In7GaSe4S4 (P3m1)

The starting structure is that of InSe (P6_3/mmc), with 1/2 of the Se replaced by S and 1/8 of the In replaced by Ga in one ordered arrangement.

How was it computed?
We optimised the atoms and lattice with plane-wave r2SCAN+D3(BJ) in VASP, keeping the symmetry. We then ran G0W0@r2SCAN (VASP) on the result.

Computing times, on virtual CPUs of a shared Intel Xeon server
Method | k-points | One run
r2SCAN+D3(BJ) (VASP) | 8×8×1 | not given
r2SCAN+D3(BJ) (GPAW) | 8×8×1 | 30 min on 8 CPUs
TPSS (VASP) | 8×8×1 | not given
TM (VASP) | 8×8×1 | not given
B1WC (VASP) | 4×4×1 | not given
HSE06+D3(BJ) (VASP) | 4×4×1 | not given
G0W0@r2SCAN (VASP) | 4×4×1 | not given
evGW0@r2SCAN (VASP) | 3×3×1 | not given
One run is the wall time to compute the 16-atom cell from scratch, at fixed geometry with those k-points, plus any analysis of its bands, orbitals and charges, which differs between methods.

The G0W0@r2SCAN gap is rough, as its basis and k-mesh aren't fully converged. The formation energy's elemental references include the S8 molecule.

Where are the atoms?
The crystal is trigonal (P3m1). Its primitive cell in POSCAR format:
In7GaSe4S4
1.0
-1.9535 -3.3836 0
3.9071 0 0
0 0 33.1151
S Ga Se In
4 1 4 7
Direct
0.3333 0.6667 0.4588
0.3333 0.6667 0.7919
0.6667 0.3333 0.6994
0.3333 0.6667 0.9454
0.3333 0.6667 0.6716
0.3333 0.6667 0.3
0.6667 0.3333 0.0395
0.6667 0.3333 0.2037
0.6667 0.3333 0.5526
0.3333 0.6667 0.1635
0.6667 0.3333 0.4242
0.6667 0.3333 0.3401
0.3333 0.6667 0.0796
0.6667 0.3333 0.9107
0.6667 0.3333 0.8264
0.3333 0.6667 0.5926

What is known of its stability?
At 0 K, the machine-learned potential PET-MAD-S 1.6+D3(BJ) finds no imaginary vibration in a supercell of 64 atoms.

What does the calculation predict?
Property | r2SCAN+D3(BJ) | G0W0@r2SCAN
Band gap (eV) | 0.98 | 1.57
Formation energy (eV/atom) | −0.687 | n/a
Volume per atom (Å³) | 27.36 | n/a
Harmonic-mean electron mass (m_e) | 0.185 | n/a

In r2SCAN+D3(BJ) the gap is direct; the valence edge is mainly S p and Se p. The self-consistent evGW0@r2SCAN in the program VASP gives a band gap of 1.56 eV. Local-orbital LDA in the program GPAW disagrees on the band gap, giving 0.42 eV. Rev-vdW-DF2 in the program VASP disagrees on the band gap, giving 0.42 eV.